Relaxed structures: Ba2SrCaTi4O12

Biaxial strain was applied to Ba2SrCaTi4O12 in the (110) plane. Positive strain is tensile. Indices refer to the conventional cell of the ordered crystal (I4/mmm). On the tetragonal axes of the simpler crystal in which Ca and Sr aren't told apart, (110) is of the type {100}. The atoms and the rest of the lattice relaxed, so that the only stress is the imposed one.

Ba2SrCaTi4O12 (I4/mmm), -1% biaxial strain in the (110) plane, relaxed in PBEsol (VASP):
{"group": "Fmmm", "cell": {"a": 7.754, "b": 11.016, "c": 11.197}, "sites": [["Ba", "8c", 0, 0.25, 0.25], ["Ca", "4b", 0, 0, 0.5], ["O", "8h", 0, 0.2418, 0], ["O", "8i", 0, 0, 0.2411], ["O", "32p", 0.2405, 0.1221, 0.3779], ["Sr", "4a", 0, 0, 0], ["Ti", "8d", 0.25, 0, 0.25], ["Ti", "8e", 0.25, 0.25, 0]]}

Ba2SrCaTi4O12 (I4/mmm), -2% biaxial strain in the (110) plane, relaxed in PBEsol (VASP):
{"group": "Fmmm", "cell": {"a": 7.676, "b": 10.904, "c": 11.268}, "sites": [["Ba", "8c", 0, 0.25, 0.25], ["Ca", "4b", 0, 0, 0.5], ["O", "8h", 0, 0.2398, 0], ["O", "8i", 0, 0, 0.2382], ["O", "32p", 0.2383, 0.1219, 0.378], ["Sr", "4a", 0, 0, 0], ["Ti", "8d", 0.25, 0, 0.25], ["Ti", "8e", 0.25, 0.25, 0]]}

Ba2SrCaTi4O12 (I4/mmm), -3% biaxial strain in the (110) plane, relaxed in PBEsol (VASP):
{"group": "Fmmm", "cell": {"a": 7.598, "b": 10.793, "c": 11.341}, "sites": [["Ba", "8c", 0, 0.25, 0.25], ["Ca", "4b", 0, 0, 0.5], ["O", "8h", 0, 0.2381, 0], ["O", "8i", 0, 0, 0.2354], ["O", "32p", 0.2362, 0.1218, 0.3782], ["Sr", "4a", 0, 0, 0], ["Ti", "8d", 0.25, 0, 0.25], ["Ti", "8e", 0.25, 0.25, 0]]}

Ba2SrCaTi4O12 (I4/mmm), -3% biaxial strain in the (110) plane, other dimensions held, relaxed in PBEsol (VASP):
{"group": "Fmmm", "cell": {"a": 7.598, "b": 10.793, "c": 11.127}, "sites": [["Ba", "8c", 0, 0.25, 0.25], ["Ca", "4b", 0, 0, 0.5], ["O", "8h", 0, 0.238, 0], ["O", "8i", 0, 0, 0.2361], ["O", "32p", 0.2364, 0.1217, 0.3783], ["Sr", "4a", 0, 0, 0], ["Ti", "8d", 0.25, 0, 0.25], ["Ti", "8e", 0.25, 0.25, 0]]}
